Crystal record: Rh3Co4Ru5 (C2)

This crystal was modelled from RhCo3 (P-6m2; itself made from Co by substitution) by replacing 55.6% of the Co by Ru in an ordered pattern.

The geometry is from PBEsol (VASP, 450 eV cutoff) under symmetry constraints. Single-point runs followed with LAK (VASP). Values from the machine-learned potential SevenNet-0 follow a separate relaxation.

Computing times, on virtual CPUs of a shared server
Method | k-points | One run
PBEsol (VASP) | 9×9×4 | 4.1 min on 16 CPUs
LAK (VASP) | 9×9×4 | 16 min on 16 CPUs
SevenNet-0 | n/a | under 1 s on 1 CPU
One run is the wall time to compute the 12-atom cell from scratch, at fixed geometry with those k-points, plus any analysis of its bands, orbitals and charges, which differs between methods.

The density of states is a broadened average over interpolated bands, and can be 20% or more from the value at the Fermi level itself. The spins were started parallel, and another order may lie lower.

Property | PBEsol | SevenNet-0 | LAK
Formation energy (eV/atom) | 0.067 | 0.126 | n/a
Spin moment per atom (μB) | 0.32 | n/a | 0.67
Volume per atom (Å³) | 12.37 | 13.10 | n/a
Bulk modulus (GPa) | n/a | 222 | n/a
Density of states within 0.4 eV of E_F (states/eV per atom) | 1.18 | n/a | 0.94

It has no band gap in PBEsol, and the states at the Fermi level are mainly Co d, Ru d and Rh d. In Quantum ESPRESSO, PBEsol gives a spin moment per atom of 0.39 μB.

At 0 K, SevenNet-0 finds no imaginary vibration in a supercell of 48 atoms. In PBEsol it is unstable against its elements.

The crystal is monoclinic (C2). Its primitive cell in POSCAR format:
Rh3Co4Ru5
1.0
0.0036 4.532 -0.0155
-3.9194 2.2629 0
-0.0162 -0.0281 8.3501
Ru Co Rh
5 4 3
Direct
0.3316 0.0067 0.741
0.9914 0.6688 0.7414
0.335 0.005 0.259
0.6753 0.3268 0.2586
0.3333 0.6599 0.5
0.6688 0.3308 0.7413
0.9979 0.6662 0.2587
0.6697 0.9981 0.4997
0.9969 0.3345 0.5003
0.3333 0.6663 0
0.6685 0.0008 0.0001
0.9982 0.336 0.9999